Relaxed structures: WSTe

Hydrostatic pressure was applied to WSTe. The atoms and the lattice relaxed at each pressure.

WSTe (P-6m2), at 1.5 GPa, relaxed in PBE+D3(BJ) (GPAW):
{"group": "P-6m2", "cell": {"a": 3.291, "c": 12.738}, "sites": [["S", "2g", 0, 0, 0.1198], ["Te", "2h", "1/3", "2/3", 0.3505], ["W", "1b", 0, 0, 0.5], ["W", "1c", "1/3", "2/3", 0]]}

WSTe (P-6m2), at 3 GPa, relaxed in PBE+D3(BJ) (GPAW):
{"group": "P-6m2", "cell": {"a": 3.276, "c": 12.587}, "sites": [["S", "2g", 0, 0, 0.1214], ["Te", "2h", "1/3", "2/3", 0.3486], ["W", "1b", 0, 0, 0.5], ["W", "1c", "1/3", "2/3", 0]]}

WSTe (P-6m2), at 6 GPa, relaxed in PBE+D3(BJ) (GPAW):
{"group": "P-6m2", "cell": {"a": 3.248, "c": 12.371}, "sites": [["S", "2g", 0, 0, 0.1238], ["Te", "2h", "1/3", "2/3", 0.3457], ["W", "1b", 0, 0, 0.5], ["W", "1c", "1/3", "2/3", 0]]}
